Monoclinic MnSnSe4 from first principles

The starting structure is a calculated one from the Alexandria database (agm003750496).

Method
The geometry is from r2SCAN+rVV10 (our DFT code, 500 eV cutoff) under symmetry constraints. Single-point runs followed with PBEsol+SOC (VASP). Values from rVV10 (our DFT code) follow a separate relaxation.

Computing times, on virtual CPUs of a shared AMD EPYC server
Method | k-points | One run
r2SCAN+rVV10 (our DFT code) | 10×7×10 | 2.2 min on 2 CPUs
r2SCAN+rVV10 (VASP) | 10×7×10 | not given
rVV10 (our DFT code) | 10×7×10 | 85 s on 2 CPUs
PBEsol+SOC (VASP) | 10×7×10 | not given
r2SCAN (VASP) | 10×7×10 | not given
v2-sregTM (VASP) | 10×7×10 | not given
HSE06 (our DFT code) | 10×7×10 | 1.9 min on 16 CPUs
PBEsol+DMFT (w2dynamics) | 10×6×10 | not given
One run is the wall time to compute the 6-atom cell from scratch, at fixed geometry with those k-points, plus any analysis of its bands, orbitals and charges, which differs between methods. DMFT's k-points and times are for primitive cells, which can have fewer atoms, and one run covers its bands and all the iterations of its loop.

r2SCAN+rVV10 tends to overstate a metal's moments. The formation energy's elemental references include antiferromagnetic fcc Mn. The density of states is a broadened average over interpolated bands, and can be 20% or more from the value at the Fermi level itself. Bulk MnSnSe4 was computed with parallel spins. At its relaxed geometry under rVV10, the lower of two antiparallel starts ends about 40 meV per magnetic atom higher, and no other order was tried.

Structure
The crystal is monoclinic (C2/m). Its primitive cell in fractional coordinates:
a, b, c = 3.723, 6.446, 6.923 Å; α, β, γ = 115.93°, 105.6°, 90°
Mn 0 0 0
Se 0.1263 0.4315 0.2525
Se 0.8737 0.5685 0.7475
Se 0.379 0.032 0.758
Se 0.621 0.968 0.242
Sn 0.5 0.5 0

Properties
Property | Method and value
Formation energy (eV/atom) | r2SCAN+rVV10 gives −0.533, rVV10 gives −0.341
Spin moment per atom (μB) | r2SCAN+rVV10 gives 0.49, rVV10 gives 0.45, PBEsol+SOC gives 0.48
Volume per atom (Å³) | r2SCAN+rVV10 gives 23.76, rVV10 gives 23.97
Bulk modulus (GPa) | rVV10 gives 39
Density of states at E_F (states/eV per atom) | r2SCAN+rVV10 gives 0.14, rVV10 gives 0.31, PBEsol+SOC gives 0.26
Shear modulus (GPa) | rVV10 gives 17

It has no band gap in r2SCAN+rVV10, and the states at the Fermi level are mainly Se p. It has none in HSE06 either. Local-orbital LDA in the program SIESTA disagrees on the volume per atom, giving 21.99 Å³. Dynamical mean-field theory (PBEsol+DMFT in w2dynamics; U = 6 eV and J = 0.76 eV on Mn d; a static U of 3 eV on Se p) describes the paramagnet at 600 K. Such results depend on U and J, and some true Mott insulators stay metals. The paramagnet is a metal whose carriers scatter strongly off the large moments of Mn, so no mass enhancement is given. It has unscreened d moments of up to 3.2 μB.

Stability
At 0 K, rVV10 finds no imaginary vibration at the zone centre.